Relaxed structures: Al2PAs

One point defect at a time was put into strained Al2PAs: Al vacancy (next to 1 As and 3 P); P vacancy; P interstitial. The perfect cell has 28 atoms. Its lattice was held, and the atoms relaxed.

Al2PAs (R3m), under -1% of biaxial strain in the (0001) plane ({111} on the underlying cubic axes), relaxed in PBEsol (VASP):
{"group": "R3m", "cell": {"a": 3.902, "c": 19.423}, "sites": [["Al", "3a", 0, 0, 0.003], ["Al", "3a", 0, 0, 0.4979], ["As", "3a", 0, 0, 0.6242], ["P", "3a", 0, 0, 0.125]]}

A neutral Al vacancy (next to 1 As and 3 P) in Al2PAs (R3m), under -1% of biaxial strain in the (0001) plane ({111} on the underlying cubic axes), 28-atom cell, spin-polarized, relaxed in PBEsol (VASP):
{"group": "R3", "cell": {"a": 10.324, "c": 19.423}, "sites": [["Al", "3a", 0, 0, 0.4235], ["Al", "9b", 0.047, 0.8117, 0.0877], ["Al", "9b", 0.0473, 0.805, 0.5978], ["Al", "9b", 0.1419, 0.4233, 0.932], ["Al", "9b", 0.1503, 0.4385, 0.4273], ["As", "3a", 0, 0, 0.8222], ["As", "9b", 0.0476, 0.8085, 0.4701], ["As", "9b", 0.1422, 0.4281, 0.8047], ["P", "3a", 0, 0, 0.3022], ["P", "9b", 0.045, 0.8178, 0.9668], ["P", "9b", 0.1437, 0.4308, 0.3042]]}

A neutral P vacancy in Al2PAs (R3m), under -1% of biaxial strain in the (0001) plane ({111} on the underlying cubic axes), 28-atom cell, spin-polarized, relaxed in PBEsol (VASP):
{"group": "R3", "cell": {"a": 10.324, "c": 19.423}, "sites": [["Al", "3a", 0, 0, 0.3599], ["Al", "3a", 0, 0, 0.8243], ["Al", "9b", 0.045, 0.8064, 0.522], ["Al", "9b", 0.0474, 0.8135, 0.0229], ["Al", "9b", 0.1414, 0.427, 0.857], ["Al", "9b", 0.1491, 0.4357, 0.3662], ["As", "3a", 0, 0, 0.2343], ["As", "9b", 0.0449, 0.8199, 0.8941], ["As", "9b", 0.1449, 0.433, 0.2378], ["P", "9b", 0.0443, 0.8056, 0.3991], ["P", "9b", 0.1435, 0.4285, 0.734]]}

A neutral P interstitial in Al2PAs (R3m), under -1% of biaxial strain in the (0001) plane ({111} on the underlying cubic axes), 28-atom cell, spin-polarized, relaxed in PBEsol (VASP):
29
Lattice="-1.9511 -5.6323 6.4742 -5.8532 -1.1265 -6.4742 3.9021 -4.5058 -6.4742" pbc="T T T"
P -2.035 -5.687 -10.543
As -3.918 -6.772 -7.317
As -0.069 -6.779 -7.277
As -1.978 -3.401 -7.223
Al -1.996 -7.953 -6.396
Al -3.953 -4.533 -6.417
Al -0.036 -4.539 -6.372
Al 3.876 -4.503 -6.428
P -4.815 -7.608 -4.231
P -3.914 -4.444 -4.066
P -1.8 -7.973 -4.033
P -0.114 -4.603 -4.026
Al -2.066 -5.727 -3.326
Al -5.849 -5.578 -3.319
Al 1.871 -5.596 -3.271
Al 0.124 -9.036 -3.222
Al -0.402 -2.46 -3.158
Al -4.029 -2.253 -3.246
Al -3.595 -9.219 -3.14
As -5.874 -5.682 -0.868
As -2.032 -5.623 -0.886
As -0.044 -9.015 -0.769
As -0.071 -2.278 -0.767
Al -0.065 -6.731 0.022
Al -3.932 -6.764 0.096
Al -2.027 -3.402 0.094
P -1.104 -6.492 2.237
P -1.939 -3.309 2.446
P -4.105 -6.745 2.464
